Tetragonal Sn5SSe4 from first principles

This crystal was built from Pb5SSe4 (I4/mmm) by replacing Pb by Mg, then replacing Mg by Sn.

How was it computed?
The geometry is from PBEsol (our DFT code, 420 eV cutoff) under symmetry constraints. Values from the machine-learned potential SevenNet-l3i5 and r2SCAN (VASP) follow a separate relaxation.

Computing times, on virtual CPUs of a shared AMD EPYC server
Method | k-points | One run
PBEsol (our DFT code) | 6×6×6 | 38 s on 1 CPU
r2SCAN (VASP) | 6×6×6 | not given
HSE06 (our DFT code) | 6×6×6 | 43 s on 12 CPUs
LC-ωPBE (our DFT code) | 4×4×4 | 1.8 min on 4 CPUs
SevenNet-l3i5 | n/a | under 1 s on 1 CPU
One run is the wall time to compute the 10-atom cell from scratch, at fixed geometry with those k-points, plus any analysis of its bands, orbitals and charges, which differs between methods. Semilocal runs correct the energies, forces and stresses of LC-ωPBE (our DFT code) for a coarse k-mesh, and a single run's time leaves them out.

The formation energy's elemental references include the S8 molecule.

Where are the atoms?
{"space_group": "I4/mmm (No. 139)", "abc_angstrom": [4.175, 4.175, 29.525], "angles": [90, 90, 90], "sites": [["S", "2b", 0, 0, 0.5], ["Se", "4e", 0, 0, 0.0995], ["Se", "4e", 0, 0, 0.3009], ["Sn", "2a", 0, 0, 0], ["Sn", "4e", 0, 0, 0.2004], ["Sn", "4e", 0, 0, 0.4029]]}

What is known of its stability?
The polar vibrations of monochalcogenides of Ge, Sn or Pb are sensitive to the pseudopotential, the basis and, with a narrow gap or none, the k-mesh. Under one functional, two programs can differ on them by tens of cm⁻¹, and even on whether the cell is stable, so a difference between methods needn't come from the functional. At 0 K, PBEsol finds it unstable, with imaginary vibration at the zone centre (down to 41i cm⁻¹).

What does the calculation predict?
Formation energy (eV/atom): PBEsol gives −0.451, SevenNet-l3i5 gives −0.423, r2SCAN gives −0.402
Volume per atom (Å³): PBEsol gives 25.73, SevenNet-l3i5 gives 27.23, r2SCAN gives 26.68
Bulk modulus (GPa): PBEsol gives 57, SevenNet-l3i5 gives 50
Shear modulus (GPa): PBEsol gives 30, SevenNet-l3i5 gives 21
Debye temperature from elasticity (K): PBEsol gives 251, SevenNet-l3i5 gives 210

It has no band gap in PBEsol. LC-ωPBE typically makes a semiconductor's gap 4.5 eV too wide. The hybrid LC-ωPBE in our DFT code disagrees on the band gap, giving 3.50 eV.